Relaxed structures: BaGa4O7

In BaGa4O7, one O atom in 14 (site 3 of 4) was replaced by N, F or S. All runs used one cell of 24 atoms, in which the atoms and the lattice relaxed.

BaGa4O7 (C2/c), relaxed in r2SCAN:
{"group": "C2/c", "cell": {"a": 13.663, "b": 9.41, "c": 5.786, "beta": 104.59}, "sites": [["Ba", "4e", 0, 0.1913, 0.25], ["Ga", "8f", 0.1211, 0.4363, 0.7788], ["Ga", "8f", 0.1736, 0.0871, 0.7945], ["O", "4e", 0, 0.4774, 0.25], ["O", "8f", 0.1221, 0.0366, 0.0458], ["O", "8f", 0.1274, 0.2586, 0.6693], ["O", "8f", 0.1861, 0.4401, 0.1078]]}

N substituting for O (site 3 of 4) in BaGa4O7 (C2/c), 1 in 14, spin-polarized, relaxed in r2SCAN:
24
Lattice="-1.4354 0.0226 5.6182 6.8485 -4.7788 0.0071 6.799 4.7059 0.0319" pbc="T T T"
O 1.597 -0.402 0.298
O 9.213 0.569 0.648
N 8.389 -2.308 0.955
Ga 4.868 -0.633 1.24
Ga 11 0.764 1.168
O 6.467 0.204 1.437
Ba 6.424 2.888 1.437
Ga 8.084 -0.599 1.623
Ga 1.954 0.789 1.676
O 4.733 -2.337 1.805
O 3.72 0.488 2.225
O 11.309 -0.402 2.567
O 0.86 0.33 3.079
O 8.486 -0.543 3.473
O 7.56 2.273 3.798
Ga 10.254 -0.878 3.99
Ga 4.127 0.597 4.063
Ba 5.752 -2.953 4.174
O 5.732 -0.223 4.245
Ga 7.338 0.602 4.428
Ga 1.206 -0.824 4.483
O 3.859 2.276 4.66
O 2.984 -0.556 5.029
O 10.629 0.273 5.388

N substituting for O (site 3 of 4) in BaGa4O7 (C2/c), 1 in 14, spin-polarized, relaxed in PBEsol:
24
Lattice="-1.4448 0.0243 5.6102 6.8553 -4.7648 -0.0042 6.7978 4.6809 0.0217" pbc="T T T"
O 1.578 -0.409 0.299
O 9.216 0.573 0.625
N 8.392 -2.303 0.899
Ga 11.008 0.751 1.146
Ga 4.871 -0.631 1.248
O 6.468 0.231 1.419
Ba 6.422 2.892 1.425
Ga 8.078 -0.606 1.591
Ga 1.947 0.796 1.671
O 4.752 -2.335 1.828
O 3.716 0.498 2.225
O 11.328 -0.427 2.541
O 0.838 0.344 3.073
O 8.484 -0.562 3.446
O 7.535 2.262 3.75
Ga 10.258 -0.886 3.965
Ga 4.126 0.587 4.068
Ba 5.754 -2.966 4.158
O 5.727 -0.264 4.223
Ga 7.328 0.588 4.392
Ga 1.191 -0.821 4.476
O 3.864 2.265 4.683
O 2.974 -0.57 5.025
O 10.644 0.277 5.358

F substituting for O (site 3 of 4) in BaGa4O7 (C2/c), 1 in 14, relaxed in r2SCAN:
24
Lattice="-1.4685 0.0083 5.6492 6.9474 -4.7447 0.0043 6.9072 4.6858 0.0077" pbc="T T T"
O 1.59 -0.278 0.214
O 9.377 0.531 0.607
F 8.464 -2.289 1.056
Ga 11.168 0.776 1.148
Ga 4.941 -0.63 1.227
O 6.547 0.223 1.379
Ba 6.462 2.914 1.422
Ga 8.193 -0.453 1.65
Ga 2.028 0.657 1.718
O 4.794 -2.316 1.847
O 3.8 0.527 2.224
O 11.475 -0.369 2.579
O 0.866 0.337 3.073
O 8.6 -0.618 3.462
O 7.659 2.25 3.771
Ga 10.405 -0.888 3.987
Ga 4.213 0.566 4.095
Ba 5.795 -2.964 4.2
O 5.83 -0.27 4.252
Ga 7.44 0.576 4.417
Ga 1.234 -0.832 4.489
O 3.96 2.253 4.689
O 3.02 -0.583 5.036
O 10.768 0.274 5.393

F substituting for O (site 3 of 4) in BaGa4O7 (C2/c), 1 in 14, relaxed in PBEsol:
24
Lattice="-1.4798 0.0104 5.6375 6.9542 -4.7335 -0.0096 6.9101 4.6691 -0.0034" pbc="T T T"
O 1.568 -0.302 0.22
O 9.389 0.544 0.575
F 8.469 -2.291 1.005
Ga 11.183 0.773 1.12
Ga 4.945 -0.626 1.234
O 6.544 0.259 1.365
Ba 6.46 2.923 1.404
Ga 8.192 -0.446 1.608
Ga 2.019 0.646 1.719
O 4.806 -2.313 1.867
O 3.797 0.539 2.223
O 11.502 -0.382 2.548
O 0.841 0.351 3.073
O 8.602 -0.632 3.424
O 7.646 2.244 3.709
Ga 10.411 -0.888 3.952
Ga 4.211 0.561 4.098
Ba 5.797 -2.976 4.175
O 5.826 -0.304 4.238
Ga 7.432 0.57 4.369
Ga 1.218 -0.835 4.481
O 3.957 2.249 4.702
O 3.009 -0.596 5.029
O 10.788 0.286 5.355

S substituting for O (site 3 of 4) in BaGa4O7 (C2/c), 1 in 14, relaxed in r2SCAN:
24
Lattice="-1.4157 0.0083 5.6233 6.8169 -4.889 0.0351 6.7396 4.7752 0.029" pbc="T T T"
O 1.449 -0.457 0.307
O 9.114 0.792 0.678
S 9.103 -2.265 0.837
Ga 10.924 0.754 1.177
Ga 4.852 -0.743 1.27
Ba 6.191 2.915 1.437
O 6.38 0.219 1.481
Ga 8.044 -0.469 1.631
O 4.989 -2.479 1.7
Ga 1.916 0.624 1.726
O 3.604 0.113 2.348
O 11.225 -0.309 2.651
O 0.784 0.342 3.126
O 8.402 -0.497 3.474
O 7.481 2.317 3.765
Ga 10.144 -0.976 3.978
Ga 4.076 0.527 4.11
Ba 5.612 -3.058 4.217
O 5.697 -0.256 4.353
Ga 7.27 0.657 4.449
Ga 1.12 -0.854 4.507
O 3.913 2.28 4.495
O 2.889 -0.557 5.107
O 10.511 0.115 5.422

S substituting for O (site 3 of 4) in BaGa4O7 (C2/c), 1 in 14, relaxed in PBEsol:
24
Lattice="-1.4323 0.014 5.6107 6.8394 -4.879 0.0155 6.7377 4.7319 0.0134" pbc="T T T"
O 1.43 -0.449 0.289
O 9.126 0.788 0.642
S 9.14 -2.256 0.782
Ga 10.937 0.717 1.145
Ga 4.858 -0.751 1.277
Ba 6.194 2.908 1.411
O 6.382 0.237 1.458
Ga 8.043 -0.486 1.579
O 5.013 -2.484 1.727
Ga 1.914 0.636 1.711
O 3.601 0.117 2.34
O 11.257 -0.362 2.614
O 0.768 0.358 3.108
O 8.4 -0.532 3.432
O 7.449 2.29 3.7
Ga 10.148 -1.004 3.939
Ga 4.075 0.507 4.113
Ba 5.638 -3.081 4.192
O 5.694 -0.308 4.331
Ga 7.263 0.63 4.398
Ga 1.105 -0.85 4.488
O 3.899 2.255 4.529
O 2.876 -0.584 5.094
O 10.528 0.108 5.374
